Relaxed structures: WO3

Biaxial strain was applied to WO3 in the (100) plane. Positive strain is tensile. The atoms and the rest of the lattice relaxed, so that the only stress is the imposed one.

WO3 (P4/ncc), -3% biaxial strain in the (100) plane, relaxed in PBE (VASP):
{"group": "Pccn", "cell": {"a": 5.18, "b": 5.376, "c": 7.73}, "sites": [["O", "4d", 0.25, 0.75, 0.0071], ["O", "8e", 0.0491, 0.0475, 0.2507], ["W", "4d", 0.25, 0.75, 0.2767]]}

WO3 (P4/ncc), -1.5% biaxial strain in the (100) plane, relaxed in PBE (VASP):
{"group": "Pccn", "cell": {"a": 5.26, "b": 5.353, "c": 7.85}, "sites": [["O", "4d", 0.25, 0.75, 0.0059], ["O", "8e", 0.039, 0.0386, 0.2503], ["W", "4d", 0.25, 0.75, 0.2798]]}

WO3 (P4/ncc), +1.5% biaxial strain in the (100) plane, relaxed in PBE (VASP):
{"group": "Pccn", "cell": {"a": 5.316, "b": 5.42, "c": 8.089}, "sites": [["O", "4d", 0.25, 0.75, 0.0015], ["O", "8e", 0.0001, 0.0003, 0.75], ["W", "4d", 0.25, 0.75, 0.2835]]}

WO3 (P4/ncc), +3% biaxial strain in the (100) plane, relaxed in PBE (VASP):
{"group": "Pmmn", "origin": 2, "cell": {"a": 5.257, "b": 5.501, "c": 4.104}, "sites": [["O", "2b", 0.25, 0.75, 0.9973], ["O", "4d", 0, 0, 0.5], ["W", "2b", 0.25, 0.75, 0.569]]}

WO3 (P4/ncc), +3% biaxial strain in the (100) plane, other dimensions held, relaxed in PBE (VASP):
{"group": "Pmmn", "origin": 2, "cell": {"a": 5.34, "b": 5.501, "c": 4.104}, "sites": [["O", "2b", 0.25, 0.75, 0.9939], ["O", "4d", 0, 0, 0.5], ["W", "2b", 0.25, 0.75, 0.5652]]}
